Relaxed structures from a DFT study of interstitial Pt in GeSi (F-43m)

They can include metastable forms and reference structures, such as a clean host or a free molecule. Learned potentials proposed many of the starting structures, and made any amorphous part.

A periodic cell (Ge27PtSi27, charge +4), relaxed in r2SCAN:
55
Lattice="-8.3202 0 8.3202 0 8.3202 8.3202 -8.3202 8.3202 0" pbc="T T T"
Ge -2.774 2.775 0.038
Ge -2.779 0.042 2.764
Ge -5.557 2.805 2.777
Ge -0.036 2.774 2.759
Ge -2.792 5.553 2.765
Si -4.163 4.163 4.148
Si -6.918 6.932 4.146
Si -9.718 9.71 4.157
Ge -5.581 0.051 5.549
Ge -2.784 2.79 5.525
Ge -5.547 5.555 5.525
Ge -0.046 5.566 5.542
Ge -8.325 8.327 5.505
Ge -5.747 11.101 5.532
Ge -8.277 2.776 5.617
Ge -11.133 5.753 5.57
Ge -2.772 8.273 5.598
Si -6.907 4.187 6.937
Si -4.194 6.908 6.94
Si -12.476 9.719 6.904
Si -9.728 12.47 6.911
Si -9.62 6.944 7.001
Si -6.953 9.62 7.006
Ge -5.563 2.767 8.285
Ge -2.776 5.56 8.284
Ge -11.123 8.341 8.292
Ge -8.323 11.123 8.289
Ge -8.289 5.534 8.368
Ge -5.524 8.302 8.368
Si -12.581 12.561 9.615
Si -9.719 4.164 9.713
Si -12.459 6.909 9.668
Si -6.945 6.946 9.745
Si -9.646 9.647 9.682
Si -15.29 9.727 9.669
Si -4.176 9.723 9.721
Si -6.925 12.459 9.679
Si -9.756 15.279 9.671
Ge -11.074 11.196 10.781
Ge -13.893 8.336 10.99
Ge -8.338 13.917 11.004
Ge -13.88 13.886 11.129
Ge -8.325 8.327 11.158
Si -15.338 12.513 12.437
Si -12.524 15.33 12.445
Si -9.745 6.92 12.475
Si -6.937 9.742 12.473
Si -12.593 9.543 12.615
Si -9.552 12.565 12.598
Pt -11.718 11.72 13.043
Si -9.74 9.719 15.245
Si -15.29 15.271 15.209
Si -12.475 12.439 15.297
Ge -8.348 8.339 16.622
Ge -13.916 13.912 16.596

A periodic cell (Ge27PtSi27, charge +2), relaxed in r2SCAN:
55
Lattice="-8.3202 0 8.3202 0 8.3202 8.3202 -8.3202 8.3202 0" pbc="T T T"
Ge -2.761 2.779 0.035
Ge -5.541 5.547 0.043
Ge -2.756 0.033 2.784
Ge -5.53 2.781 2.793
Ge -0.025 2.792 2.796
Ge -8.282 5.545 2.786
Ge -2.762 5.561 2.8
Ge -5.53 8.293 2.788
Si -4.15 4.173 4.172
Si -6.916 6.919 4.174
Si -9.72 9.729 4.175
Ge -8.358 8.289 5.511
Ge -5.54 0.037 5.568
Ge -8.288 2.781 5.566
Ge -2.758 2.81 5.562
Ge -5.523 5.56 5.561
Ge -5.632 11.13 5.748
Si -6.913 4.17 6.933
Si -9.734 6.902 6.906
Si -4.154 6.962 6.931
Si -12.465 9.729 6.922
Si -6.985 9.597 6.955
Si -9.688 12.494 6.954
Ge -5.524 2.79 8.298
Ge -8.351 5.524 8.292
Ge -2.714 5.669 8.33
Ge -11.13 8.288 8.282
Ge -5.53 8.318 8.347
Ge -8.315 11.097 8.32
Ge -16.579 8.383 8.387
Si -9.675 9.593 9.642
Si -12.37 12.447 9.6
Si -9.712 4.17 9.728
Si -12.468 6.917 9.723
Si -6.982 6.917 9.655
Si -4.159 9.713 9.726
Si -6.925 12.458 9.721
Si -15.187 9.765 9.776
Si -9.644 15.297 9.76
Ge -10.89 11.096 11.03
Ge -5.551 5.732 11.109
Ge -8.295 8.318 11.111
Pt -13.222 11.756 11.739
Si -9.716 6.969 12.487
Si -12.455 9.636 12.478
Si -6.92 9.715 12.484
Si -9.651 12.49 12.503
Si -12.447 15.309 12.519
Si -15.367 12.467 12.581
Ge -11.119 13.833 13.846
Ge -8.324 5.679 13.935
Ge -11.05 8.38 13.923
Si -9.657 9.736 15.308
Si -12.463 12.492 15.317
Si -15.205 15.3 15.319

A periodic cell (Ge27PtSi27), relaxed in r2SCAN:
55
Lattice="-8.3202 0 8.3202 0 8.3202 8.3202 -8.3202 8.3202 0" pbc="T T T"
Ge -2.695 2.675 0.026
Ge -5.486 5.5 0.019
Ge -8.323 11.003 2.708
Ge -8.287 5.523 2.767
Ge -5.53 8.29 2.769
Si -4.145 4.15 4.147
Si -9.697 9.677 4.148
Si -6.922 6.926 4.161
Ge -5.505 0.012 5.499
Ge -5.535 5.528 5.537
Ge -8.303 8.317 5.549
Ge -2.765 8.296 5.534
Ge -11.08 11.071 5.525
Ge -10.93 5.538 5.608
Ge -5.561 10.946 5.586
Si -6.93 4.158 6.924
Si -4.161 6.931 6.922
Si -12.475 9.712 6.914
Si -9.708 12.478 6.903
Si -9.683 6.996 6.98
Si -6.987 9.71 6.985
Ge -5.541 2.756 8.299
Ge -8.317 5.543 8.309
Ge -2.766 5.53 8.289
Ge -11.105 8.348 8.341
Ge -5.548 8.32 8.305
Ge -8.35 11.121 8.347
Si -9.68 4.14 9.693
Si -12.46 6.924 9.71
Si -6.988 6.996 9.672
Si -15.226 9.65 9.66
Si -4.143 9.668 9.709
Si -9.746 9.756 9.739
Si -12.485 12.483 9.661
Si -6.902 12.47 9.708
Si -9.645 15.207 9.65
Ge -5.601 5.561 10.936
Ge -11.017 16.602 11.029
Ge -11.072 5.52 11.078
Ge -8.346 8.349 11.097
Ge -11.14 11.132 11.128
Ge -5.523 11.067 11.084
Si -15.333 12.437 12.386
Si -12.435 15.317 12.413
Si -9.708 6.928 12.464
Si -12.482 9.671 12.485
Si -6.919 9.709 12.472
Si -9.666 12.472 12.476
Pt -13.331 13.316 13.358
Ge -8.335 5.51 13.813
Ge -8.303 11.073 13.858
Si -9.653 9.648 15.237
Si -15.162 15.165 15.171
Si -12.376 12.415 15.351
Ge -16.557 16.551 16.567

A periodic cell (Ge27PtSi27, charge -2), relaxed in r2SCAN:
55
Lattice="-8.3202 0 8.3202 0 8.3202 8.3202 -8.3202 8.3202 0" pbc="T T T"
Ge -5.523 5.494 0.094
Ge -5.545 8.32 2.778
Si -9.696 9.702 4.14
Si -4.159 4.154 4.16
Si -6.94 6.944 4.169
Ge -5.506 0.047 5.51
Ge -0.082 5.492 5.529
Ge -2.774 8.318 5.548
Ge -11.083 11.076 5.538
Ge -5.551 5.539 5.553
Ge -10.995 5.553 5.569
Ge -8.322 8.332 5.564
Ge -5.56 11.002 5.572
Si -6.943 4.162 6.944
Si -4.169 6.944 6.944
Si -12.491 9.738 6.926
Si -9.754 12.488 6.944
Si -9.702 6.967 6.953
Si -6.958 9.716 6.959
Ge -8.331 5.565 8.332
Ge -11.116 8.335 8.331
Ge -5.565 8.332 8.327
Ge -13.875 11.081 8.33
Ge -8.346 11.114 8.346
Ge -11.099 13.869 8.338
Si -9.696 4.152 9.702
Si -12.487 6.938 9.735
Si -6.953 6.966 9.707
Si -15.268 9.648 9.657
Si -9.736 9.735 9.739
Si -4.141 9.701 9.698
Si -12.496 12.492 9.692
Si -9.646 15.283 9.652
Si -6.941 12.485 9.754
Ge -5.569 5.55 11
Ge -16.627 11.039 11.049
Ge -11.02 16.633 11.024
Ge -11.082 5.537 11.088
Ge -8.332 8.332 11.12
Ge -11.127 11.119 11.13
Ge -5.536 11.071 11.086
Ge -8.334 13.866 11.103
Si -12.441 15.345 12.433
Si -9.728 6.936 12.493
Si -12.501 9.688 12.505
Si -6.924 9.733 12.492
Si -15.334 12.461 12.452
Si -9.687 12.492 12.497
Pt -13.519 13.551 13.526
Ge -8.327 11.078 13.875
Si -15.052 15.05 15.059
Si -9.652 9.647 15.271
Si -12.449 12.46 15.345
Ge -16.515 16.498 16.521
Ge -11.044 11.041 16.628

A periodic cell (Ge27PtSi27, charge -1, atomic moments summing to 0.4 μB), relaxed in r2SCAN:
55
Lattice="-8.3202 0 8.3202 0 8.3202 8.3202 -8.3202 8.3202 0" pbc="T T T"
Ge -5.501 5.484 0.058
Ge -8.317 11.011 2.701
Si -4.147 4.144 4.148
Si -9.69 9.685 4.138
Si -6.921 6.929 4.158
Ge -5.487 0.008 5.487
Ge -5.535 5.526 5.537
Ge -0.05 5.481 5.503
Ge -8.306 8.314 5.546
Ge -11.08 11.061 5.525
Ge -10.972 5.547 5.57
Ge -5.556 10.986 5.568
Si -6.924 4.152 6.928
Si -4.155 6.928 6.924
Si -12.479 9.711 6.916
Si -9.73 12.467 6.924
Si -9.685 6.971 6.96
Si -6.961 9.704 6.963
Ge -8.311 5.547 8.313
Ge -11.101 8.331 8.329
Ge -5.545 8.314 8.307
Ge -13.858 11.069 8.311
Ge -8.339 11.103 8.339
Ge -11.09 13.849 8.31
Si -15.24 9.639 9.646
Si -9.631 15.235 9.635
Si -9.684 4.149 9.689
Si -12.469 6.93 9.717
Si -6.956 6.97 9.688
Si -9.728 9.73 9.732
Si -4.138 9.688 9.688
Si -12.478 12.474 9.679
Si -6.924 12.466 9.731
Ge -5.572 5.538 10.971
Ge -10.999 16.625 10.997
Ge -11.075 5.524 11.079
Ge -13.851 8.305 11.09
Ge -8.326 8.329 11.103
Ge -11.116 11.11 11.121
Ge -5.523 11.06 11.081
Ge -8.308 13.848 11.094
Si -15.331 12.426 12.416
Si -12.406 15.334 12.4
Si -9.71 6.929 12.472
Si -12.484 9.683 12.49
Si -6.914 9.71 12.479
Si -9.675 12.476 12.482
Pt -13.468 13.492 13.467
Ge -11.083 8.303 13.856
Ge -8.307 11.07 13.861
Si -15.109 15.104 15.112
Si -9.641 9.641 15.245
Si -12.415 12.432 15.336
Ge -16.525 16.513 16.529
Ge -11.018 11.017 16.636

A periodic cell (Ge27PtSi27, charge +1, atomic moments summing to 0.6 μB), relaxed in r2SCAN:
55
Lattice="-8.3202 0 8.3202 0 8.3202 8.3202 -8.3202 8.3202 0" pbc="T T T"
Ge -5.513 5.522 0.029
Ge -2.687 0.001 2.689
Ge -8.292 5.528 2.773
Ge -5.536 8.286 2.77
Si -4.143 4.148 4.144
Si -9.684 9.687 4.147
Si -6.924 6.916 4.167
Ge -5.511 0.019 5.512
Ge -8.289 2.747 5.542
Ge -5.533 5.526 5.536
Ge -0.027 5.525 5.516
Ge -8.309 8.314 5.544
Ge -2.767 8.287 5.54
Ge -11.077 11.079 5.52
Ge -10.928 5.579 5.552
Ge -5.564 10.93 5.571
Si -6.924 4.152 6.924
Si -4.167 6.919 6.927
Si -12.466 9.706 6.911
Si -9.716 12.467 6.916
Si -9.691 6.977 6.987
Si -6.987 9.687 6.99
Ge -11.018 2.712 8.313
Ge -5.54 2.749 8.289
Ge -8.309 5.542 8.308
Ge -2.773 5.53 8.295
Ge -11.103 8.348 8.342
Ge -5.544 8.315 8.315
Ge -8.341 11.119 8.342
Si -9.686 4.143 9.691
Si -12.462 6.92 9.713
Si -6.988 6.978 9.69
Si -15.223 9.648 9.666
Si -9.732 9.741 9.733
Si -4.143 9.688 9.688
Si -12.482 12.453 9.663
Si -6.912 12.464 9.717
Si -9.659 15.199 9.661
Ge -5.551 5.583 10.931
Ge -8.304 2.715 11.02
Ge -11.074 5.525 11.077
Ge -8.343 8.347 11.104
Ge -11.124 11.118 11.124
Ge -5.518 11.076 11.08
Si -12.42 15.343 12.422
Si -9.711 6.922 12.465
Si -12.474 9.653 12.476
Si -6.911 9.704 12.467
Si -15.34 12.411 12.459
Si -9.659 12.451 12.481
Pt -13.292 13.302 13.3
Si -9.662 9.649 15.229
Si -15.187 15.183 15.191
Si -12.451 12.409 15.344
Ge -16.579 16.572 16.584

A periodic cell (Ge27PtSi27, charge +3, atomic moments summing to 0.6 μB), relaxed in r2SCAN:
55
Lattice="-8.3202 0 8.3202 0 8.3202 8.3202 -8.3202 8.3202 0" pbc="T T T"
Ge -2.776 2.781 0.028
Ge -8.322 5.646 2.678
Ge -2.781 0.039 2.758
Ge -5.558 2.807 2.766
Ge -0.04 2.776 2.762
Ge -2.796 5.557 2.766
Si -4.168 4.167 4.149
Si -6.93 6.949 4.153
Si -9.724 9.713 4.161
Ge -5.567 0.041 5.546
Ge -2.791 2.786 5.53
Ge -5.557 5.557 5.521
Ge -0.046 5.554 5.545
Ge -11.082 5.741 5.536
Ge -8.341 8.321 5.521
Ge -8.29 2.787 5.562
Ge -2.781 8.28 5.564
Ge -5.765 11.103 5.588
Si -6.924 4.18 6.923
Si -4.184 6.909 6.926
Si -12.481 9.719 6.917
Si -9.722 12.46 6.921
Si -9.645 6.935 7.009
Si -6.958 9.595 7.013
Ge -5.565 2.778 8.287
Ge -13.919 5.632 8.289
Ge -2.783 5.55 8.28
Ge -11.12 8.336 8.305
Ge -8.326 11.104 8.312
Ge -8.288 5.529 8.363
Ge -5.51 8.287 8.37
Si -12.53 12.518 9.636
Si -9.761 15.294 9.649
Si -9.723 4.17 9.713
Si -12.475 6.937 9.696
Si -6.913 6.912 9.748
Si -9.646 9.616 9.701
Si -15.303 9.738 9.661
Si -4.172 9.731 9.718
Si -6.936 12.476 9.681
Ge -11.016 11.178 10.856
Ge -13.912 8.364 11.016
Ge -8.291 8.299 11.149
Ge -13.848 13.847 11.135
Si -12.512 15.32 12.449
Si -9.731 6.918 12.471
Si -12.548 9.586 12.549
Si -6.924 9.736 12.472
Si -15.329 12.5 12.451
Si -9.584 12.518 12.478
Pt -11.777 11.743 13.127
Si -9.756 9.744 15.207
Si -15.302 15.287 15.204
Si -12.513 12.459 15.332
Ge -8.366 8.364 16.594

A periodic cell (Ge27PtSi27, charge +1, atomic moments summing to 0.6 μB), relaxed in r2SCAN:
55
Lattice="-8.3202 0 8.3202 0 8.3202 8.3202 -8.3202 8.3202 0" pbc="T T T"
Ge -0.05 2.775 2.738
Ge -2.796 5.527 2.757
Ge -5.599 8.157 2.796
Si -4.199 4.163 4.144
Si -9.742 9.711 4.132
Si -7.024 6.928 4.215
Ge -2.801 2.776 5.509
Ge -5.574 5.559 5.534
Ge -11.137 5.592 5.565
Ge -8.374 8.362 5.564
Ge -5.543 11.086 5.562
Si -7.021 4.226 6.907
Si -4.169 6.929 6.908
Si -12.509 9.696 6.873
Si -6.941 9.708 6.933
Si -9.693 12.445 6.884
Si -9.767 6.986 6.956
Ge -5.578 2.835 8.138
Ge -2.721 5.562 8.239
Ge -8.373 5.593 8.323
Ge -5.55 8.317 8.296
Ge -11.156 8.366 8.348
Ge -8.32 11.094 8.309
Ge -5.568 13.844 8.308
Si -9.739 4.163 9.683
Si -12.505 6.889 9.695
Si -6.938 6.946 9.688
Si -15.363 9.665 9.68
Si -9.679 9.695 9.703
Si -4.178 9.71 9.683
Si -6.956 12.48 9.709
Si -12.454 12.582 9.653
Si -9.714 15.256 9.687
Pt -13.255 10.474 10.46
Ge -5.544 5.579 11.058
Ge -8.319 8.303 11.084
Ge -2.788 8.324 11.06
Ge -10.941 11.149 11.098
Ge -5.567 11.088 11.077
Ge -8.343 13.88 11.084
Si -9.696 6.889 12.45
Si -15.223 12.434 12.42
Si -6.958 9.714 12.464
Si -9.717 12.546 12.536
Si -12.497 15.271 12.451
Si -12.483 9.652 12.561
Ge -5.573 8.312 13.829
Ge -16.614 13.818 13.811
Ge -11.049 8.276 13.851
Ge -8.341 11.102 13.853
Si -9.717 9.703 15.235
Si -15.252 15.213 15.209
Si -12.494 12.48 15.252
Ge -8.327 8.282 16.566
Ge -11.106 11.086 16.618

A periodic cell (Ge27PtSi27, charge +1, atomic moments summing to 0.6 μB), relaxed in r2SCAN:
55
Lattice="-8.3202 0 8.3202 0 8.3202 8.3202 -8.3202 8.3202 0" pbc="T T T"
Ge -5.518 2.738 2.789
Ge -2.827 5.613 2.802
Ge -11.045 8.255 2.837
Ge -5.584 8.337 2.755
Ge -8.327 11.088 2.814
Si -6.964 6.944 4.139
Si -4.168 4.15 4.175
Si -9.703 9.706 4.192
Ge -5.563 5.594 5.522
Ge -2.817 8.325 5.533
Ge -11.033 5.469 5.616
Ge -13.811 8.252 5.602
Ge -8.316 8.324 5.558
Ge -11.095 11.094 5.562
Ge -5.566 11.07 5.563
Ge -8.329 13.853 5.564
Si -6.843 4.126 6.896
Si -4.157 6.916 6.944
Si -9.71 6.966 6.946
Si -12.46 9.701 6.951
Si -6.925 9.681 6.965
Si -9.7 12.462 6.953
Pt -9.039 3.447 7.619
Ge -11.094 8.326 8.342
Ge -5.535 8.285 8.338
Ge -13.841 11.078 8.33
Ge -8.316 11.067 8.335
Ge -11.094 13.846 8.326
Ge -5.568 13.846 8.341
Ge -8.317 16.595 8.333
Ge -8.312 5.696 8.394
Ge -2.95 11.093 8.432
Si -12.515 6.951 9.695
Si -15.289 9.726 9.689
Si -9.685 9.682 9.728
Si -6.921 12.435 9.725
Si -12.463 12.456 9.717
Si -9.698 15.216 9.714
Si -9.753 4.167 9.829
Si -6.855 6.908 9.786
Si -4.148 9.589 9.782
Ge -8.307 8.284 11.111
Ge -11.092 11.064 11.091
Ge -8.313 13.835 11.084
Ge -13.821 13.815 11.15
Si -9.697 12.451 12.45
Si -9.709 6.932 12.507
Si -6.837 9.584 12.473
Si -12.509 9.708 12.469
Si -15.258 12.464 12.512
Si -12.422 15.183 12.543
Ge -8.247 11.027 13.689
Si -9.68 9.597 15.219
Si -12.526 12.464 15.271
Si -15.254 15.22 15.274

A periodic cell (Ge27PtSi27), relaxed in r2SCAN:
55
Lattice="-8.3202 0 8.3202 0 8.3202 8.3202 -8.3202 8.3202 0" pbc="T T T"
Ge -2.72 2.708 0.018
Ge -5.514 5.526 0.031
Ge -8.328 11.031 2.728
Ge -5.53 2.759 2.775
Ge -8.295 5.54 2.781
Ge -2.765 5.53 2.768
Ge -5.545 8.303 2.785
Si -4.159 4.165 4.161
Si -6.939 6.945 4.181
Si -9.708 9.691 4.151
Ge -5.524 0.014 5.524
Ge -2.772 2.762 5.533
Ge -0.026 5.529 5.519
Ge -8.304 2.762 5.554
Ge -5.55 5.545 5.552
Ge -10.93 5.562 5.622
Ge -8.324 8.335 5.567
Ge -2.778 8.303 5.551
Ge -5.583 10.947 5.602
Si -6.941 4.176 6.942
Si -4.179 6.947 6.941
Si -12.485 9.72 6.923
Si -9.722 12.487 6.917
Si -9.697 7.009 7
Si -6.999 9.721 7.001
Ge -5.551 2.765 8.306
Ge -2.779 5.544 8.299
Ge -8.331 5.56 8.329
Ge -5.564 8.338 8.326
Ge -11.118 8.361 8.361
Ge -8.361 11.132 8.362
Si -9.696 4.148 9.703
Si -12.478 6.934 9.726
Si -7.001 7.011 9.692
Si -15.238 9.671 9.679
Si -4.147 9.689 9.714
Si -12.495 12.491 9.668
Si -6.913 12.483 9.724
Si -9.669 15.221 9.674
Si -9.758 9.769 9.756
Ge -5.619 5.572 10.931
Ge -11.044 16.613 11.049
Ge -8.361 8.361 11.115
Ge -11.149 11.147 11.149
Si -15.347 12.458 12.414
Si -12.449 15.326 12.442
Si -9.722 6.935 12.481
Si -12.495 9.678 12.502
Si -6.924 9.717 12.486
Si -9.665 12.486 12.496
Pt -13.257 13.241 13.265
Si -9.674 9.67 15.246
Si -15.202 15.2 15.208
Si -12.41 12.45 15.356
Ge -16.592 16.583 16.599

A periodic cell (Ge27PtSi27, charge -1, atomic moments summing to 0.4 μB), relaxed in r2SCAN:
55
Lattice="-8.3202 0 8.3202 0 8.3202 8.3202 -8.3202 8.3202 0" pbc="T T T"
Ge -2.829 0.054 2.833
Ge -5.53 2.789 2.793
Ge -8.277 5.481 2.824
Pt -8.008 8.619 3.094
Si -4.131 4.172 4.184
Si -6.864 6.838 4.238
Si -9.777 9.795 4.211
Ge -5.581 11.065 5.515
Ge -8.303 2.792 5.568
Ge -5.455 5.533 5.634
Ge -13.851 8.347 5.564
Ge -8.33 8.272 5.638
Ge -11.077 11.175 5.643
Si -9.751 6.908 6.936
Si -6.949 9.703 6.942
Si -6.91 4.177 6.96
Si -4.091 6.956 7.008
Si -12.461 9.749 6.952
Si -9.681 12.561 7.015
Ge -8.262 0.051 8.271
Ge -8.329 5.551 8.311
Ge -11.097 8.317 8.322
Ge -5.547 8.331 8.328
Ge -8.312 11.086 8.328
Ge -2.792 11.088 8.304
Ge -13.772 11.178 8.335
Ge -5.571 13.851 8.295
Ge -10.956 14.001 8.462
Si -15.196 9.79 9.636
Si -9.74 4.189 9.671
Si -12.48 6.906 9.669
Si -6.938 6.937 9.708
Si -9.708 9.71 9.712
Si -4.178 9.725 9.712
Si -6.927 12.463 9.712
Si -12.405 12.565 9.735
Si -9.537 15.431 9.877
Ge -8.349 2.86 11.057
Ge -11.1 5.55 11.087
Ge -13.785 8.275 11.079
Ge -8.313 8.324 11.101
Ge -11.093 11.089 11.105
Ge -13.871 13.867 11.104
Si -9.707 6.94 12.479
Si -12.477 9.701 12.47
Si -6.928 9.726 12.491
Si -15.274 12.489 12.469
Si -9.707 12.463 12.49
Si -12.511 15.274 12.485
Ge -11.124 13.851 13.845
Ge -11.088 8.331 13.875
Ge -16.637 13.869 13.869
Si -9.7 9.725 15.242
Si -12.512 12.465 15.225
Si -15.249 15.274 15.227

A periodic cell (Ge64PtSi64, charge +2), relaxed in r2SCAN:
129
Lattice="-11.0936 0 11.0936 0 11.0936 11.0936 -11.0936 11.0936 0" pbc="T T T"
Ge -0.009 0.021 0.016
Ge -5.541 5.553 0.024
Ge -8.32 8.337 0.036
Ge -2.758 0.022 2.771
Ge -5.548 2.779 2.768
Ge -8.321 5.55 2.777
Ge -2.782 5.548 2.772
Ge -5.549 8.326 2.779
Ge -8.333 11.088 2.77
Si -4.167 4.159 4.159
Si -6.935 6.934 4.162
Si -9.712 9.697 4.157
Si -12.47 12.491 4.162
Ge -5.534 0.038 5.541
Ge -8.321 2.782 5.545
Ge -2.785 2.769 5.539
Ge -11.093 5.55 5.547
Ge -5.549 5.55 5.546
Ge -0.045 5.542 5.55
Ge -13.833 8.335 5.548
Ge -8.322 8.322 5.547
Ge -11.095 11.09 5.539
Ge -5.548 11.092 5.549
Ge -8.329 13.825 5.535
Ge -2.779 8.326 5.55
Si -6.936 4.165 6.932
Si -9.707 6.934 6.933
Si -4.164 6.936 6.93
Si -12.471 9.716 6.938
Si -6.936 9.704 6.933
Si -15.254 12.491 6.94
Si -9.716 12.45 6.933
Si -12.516 15.244 6.926
Ge -8.325 0.044 8.336
Ge -5.547 2.789 8.322
Ge -13.842 5.553 8.328
Ge -8.322 5.551 8.32
Ge -2.777 5.559 8.319
Ge -11.089 8.326 8.319
Ge -5.553 8.318 8.316
Ge -13.882 11.085 8.314
Ge -8.319 11.092 8.322
Ge -2.792 11.11 8.327
Ge -11.134 13.838 8.288
Ge -8.416 16.67 8.512
Si -9.709 4.158 9.701
Si -12.469 6.937 9.711
Si -6.936 6.935 9.705
Si -15.268 9.688 9.693
Si -9.708 9.706 9.709
Si -4.169 9.702 9.701
Si -18.021 12.494 9.712
Si -12.501 12.459 9.707
Si -6.938 12.48 9.701
Si -9.76 15.149 9.731
Si -15.253 15.263 9.705
Si -12.475 18.023 9.702
Ge -13.861 2.781 11.103
Ge -8.331 2.769 11.086
Ge -11.095 5.545 11.088
Ge -5.546 5.556 11.089
Ge -13.876 8.317 11.085
Ge -8.319 8.325 11.088
Ge -2.777 8.332 11.094
Ge -16.647 11.084 11.079
Ge -11.096 11.096 11.093
Ge -5.544 11.107 11.083
Ge -8.314 13.849 11.111
Ge -13.874 13.872 11.085
Ge -11.095 16.643 11.087
Si -18.033 15.242 12.443
Si -12.476 4.165 12.487
Si -15.253 6.939 12.49
Si -9.708 6.929 12.458
Si -18.024 9.716 12.49
Si -12.495 9.705 12.466
Si -6.947 9.728 12.464
Si -20.804 12.49 12.491
Si -15.253 12.459 12.458
Si -9.718 12.477 12.487
Si -4.161 12.481 12.479
Si -12.484 15.243 12.474
Si -6.94 15.254 12.484
Si -15.263 18.023 12.488
Si -9.71 18.017 12.482
Si -12.48 20.794 12.484
Ge -8.315 5.54 13.82
Ge -11.125 8.292 13.837
Ge -16.674 13.835 13.826
Ge -11.083 2.8 13.882
Ge -5.519 8.414 13.856
Ge -13.869 11.095 13.865
Ge -8.323 11.107 13.864
Ge -11.094 13.877 13.869
Ge -13.873 16.644 13.863
Ge -11.098 19.407 13.864
Si -17.943 17.988 15.129
Si -9.765 9.707 15.193
Si -18.03 12.446 15.241
Si -12.473 12.474 15.243
Si -15.225 15.147 15.192
Si -12.503 6.93 15.253
Si -15.252 9.706 15.254
Si -6.94 12.488 15.251
Si -20.779 15.275 15.273
Si -9.707 15.258 15.254
Si -12.48 18.017 15.251
Si -15.223 20.825 15.279
Ge -8.345 8.505 16.642
Ge -11.096 11.105 16.639
Ge -13.853 13.848 16.647
Ge -16.449 16.651 16.558
Pt -18.779 17.308 17.279
Si -12.499 9.732 18.017
Si -15.265 12.484 18.024
Si -9.711 12.489 18.021
Si -18.023 15.168 18.008
Si -12.478 15.253 18.02
Si -15.201 18.041 18.035
Si -20.932 18.002 18.11
Si -18.008 20.859 18.05
Ge -16.619 13.898 19.445
Ge -11.101 13.872 19.413
Ge -16.66 19.397 19.395
Ge -11.114 8.421 19.453
Si -12.486 12.482 20.8
Si -15.235 15.279 20.819
Si -20.776 20.83 20.833
Si -18.021 18.044 20.854

A periodic cell (Ge64PtSi64, charge +1, atomic moments summing to 0.6 μB), relaxed in r2SCAN:
129
Lattice="-11.0936 0 11.0936 0 11.0936 11.0936 -11.0936 11.0936 0" pbc="T T T"
Ge -2.759 2.759 0.001
Ge -8.313 8.32 0.044
Ge -2.756 0.001 2.755
Ge -5.544 2.781 2.768
Ge 0 2.759 2.758
Ge -8.314 5.548 2.775
Ge -2.773 5.548 2.773
Ge -11.098 8.328 2.783
Ge -5.543 8.321 2.777
Ge -8.325 11.098 2.782
Si -4.162 4.163 4.162
Si -6.932 6.935 4.161
Si -9.711 9.71 4.169
Si -12.479 12.476 4.162
Ge -5.481 0.03 5.48
Ge -8.315 2.779 5.542
Ge -2.766 2.783 5.542
Ge -11.089 5.548 5.546
Ge -5.548 5.551 5.548
Ge -13.846 8.318 5.544
Ge -8.32 8.322 5.548
Ge -2.777 8.322 5.543
Ge -5.546 11.091 5.546
Ge -8.318 13.845 5.54
Ge -11.095 11.098 5.556
Si -6.934 4.162 6.933
Si -9.706 6.934 6.934
Si -4.161 6.935 6.932
Si -12.481 9.708 6.942
Si -6.934 9.707 6.934
Si -15.244 12.485 6.935
Si -9.711 12.48 6.943
Si -12.477 15.255 6.934
Ge -8.308 0.046 8.308
Ge -11.097 2.78 8.327
Ge -5.542 2.78 8.315
Ge -13.841 5.536 8.32
Ge -8.32 5.55 8.32
Ge -2.774 5.548 8.315
Ge -11.093 8.321 8.322
Ge -5.548 8.322 8.32
Ge -0.044 8.321 8.314
Ge -16.478 8.373 8.332
Ge -13.864 11.103 8.325
Ge -8.322 11.093 8.322
Ge -2.782 11.099 8.326
Ge -5.541 13.845 8.319
Ge -11.104 13.868 8.325
Ge -8.359 16.477 8.359
Si -9.709 4.165 9.708
Si -12.479 6.938 9.71
Si -6.934 6.934 9.706
Si -9.708 9.706 9.707
Si -4.17 9.71 9.71
Si -18.032 12.506 9.71
Si -12.485 12.48 9.714
Si -6.944 12.481 9.71
Si -15.253 15.255 9.703
Si -12.508 18.034 9.713
Si -15.238 9.764 9.778
Si -9.781 15.23 9.782
Ge -8.326 2.78 11.097
Ge -16.583 5.51 11.102
Ge -11.097 5.55 11.096
Ge -5.545 5.548 11.089
Ge -13.858 8.327 11.103
Ge -8.322 8.321 11.092
Ge -2.783 8.329 11.098
Ge -16.666 11.131 11.123
Ge -11.093 11.096 11.092
Ge -5.557 11.098 11.096
Ge -13.869 13.876 11.096
Ge -8.326 13.867 11.105
Ge -11.128 16.676 11.128
Si -12.482 4.158 12.481
Si -15.246 6.937 12.485
Si -9.712 6.938 12.478
Si -18.029 9.716 12.506
Si -12.48 9.714 12.48
Si -6.944 9.708 12.481
Si -20.801 12.467 12.47
Si -15.257 12.5 12.497
Si -9.715 12.48 12.484
Si -4.163 12.477 12.479
Si -18.027 15.249 12.47
Si -12.501 15.26 12.501
Si -6.934 15.254 12.478
Si -15.254 18.025 12.475
Si -9.713 18.033 12.508
Si -12.467 20.797 12.467
Ge -8.321 5.537 13.841
Ge -5.545 8.319 13.846
Ge -11.103 8.326 13.859
Ge -13.868 11.102 13.867
Ge -8.327 11.103 13.864
Ge -16.646 13.883 13.879
Ge -11.096 13.875 13.869
Ge -13.884 16.649 13.883
Si -12.487 6.937 15.246
Si -9.778 9.765 15.237
Si -6.935 12.485 15.243
Si -20.783 15.225 15.23
Si -18.029 18.014 15.213
Si -15.226 20.774 15.226
Si -15.252 9.708 15.251
Si -18.025 12.473 15.25
Si -12.497 12.499 15.256
Si -15.278 15.274 15.277
Si -9.703 15.255 15.253
Si -12.476 18.024 15.254
Ge -8.331 8.375 16.478
Ge -11.1 5.513 16.581
Ge -13.879 13.882 16.645
Ge -11.123 11.129 16.667
Ge -16.669 16.665 16.668
Si -12.507 9.716 18.029
Si -15.251 12.473 18.025
Si -9.71 12.505 18.031
Si -18.026 15.208 18.026
Si -12.47 15.249 18.026
Si -20.904 17.98 18.024
Si -15.213 18.014 18.028
Si -17.984 20.913 17.985
Pt -18.829 18.841 18.832
Si -12.47 12.467 20.802
Si -15.23 15.226 20.783
Si -20.766 20.771 20.768
Si -18.022 17.979 20.904
Ge -22.161 22.166 22.161
